Computed properties of RbInBr3 (Imm2)

This crystal was modelled from CsInBr3 (Imm2) by replacing Cs by Rb.

The geometry is from r2SCAN (our DFT code, 500 eV cutoff) under symmetry constraints. Single-point runs followed with the hybrid HSE06 (VASP). Values from PBEsol (our DFT code) follow a separate relaxation.

Computing times, on virtual CPUs of a shared AMD EPYC server
Method | k-points | One run
r2SCAN (our DFT code) | 5×5×5 | 2 min on 1 CPU
PBEsol (our DFT code) | 5×5×5 | 72 s on 1 CPU
r2SCAN+rVV10 (VASP) | 5×5×5 | not given
HSE06 (VASP) | 3×3×3 | not given
DD-RSH-CAM (our DFT code) | 3×3×3 | 88 s on 2 CPUs
One run is the wall time to compute the 10-atom cell from scratch, at fixed geometry with those k-points, plus any analysis of its bands, orbitals and charges, which differs between methods. One run of DD-RSH-CAM (our DFT code) leaves out the run for its permittivity.

The formation energy's elemental references include the Br2 molecule.

The crystal is orthorhombic (Imm2). Its primitive cell in extended XYZ format, in Å:
10
Lattice="7.1134 4.5419 3.2085 -7.1134 -4.5419 3.2085 7.1134 -4.5419 -3.2085" pbc="T T T"
Br 0 -6.712 0.123
Br 0 -2.372 0.123
Br 9.264 -2.587 0.081
Br -2.15 -1.955 3.289
Br 2.15 -1.955 3.289
Br 4.963 -2.587 0.081
In 7.113 -1.38 0.859
In 0 -3.162 4.068
Rb 2.534 0 0.01
Rb 11.693 0 0.01

Rb has 8 Br at 3.47 to 3.84 Å.

At 0 K, r2SCAN finds no imaginary vibration at the zone centre.

Band gap (eV): r2SCAN gives 3.06, HSE06 gives 3.58, PBEsol gives 2.59
Formation energy (eV/atom): r2SCAN gives −1.505, PBEsol gives −1.310
Volume per atom (Å³): r2SCAN gives 41.46, PBEsol gives 40.30
Mean static permittivity: r2SCAN gives 5.5, PBEsol gives 6.0
Bulk modulus (GPa): PBEsol gives 6
Harmonic-mean electron mass (m_e): r2SCAN gives 1.190, PBEsol gives 1.086

In r2SCAN the gap is direct; the valence edge is mainly Br p; the conduction edge is mainly In s and Br p. The hybrid DD-RSH-CAM in our DFT code disagrees on the band gap, giving 5.19 eV.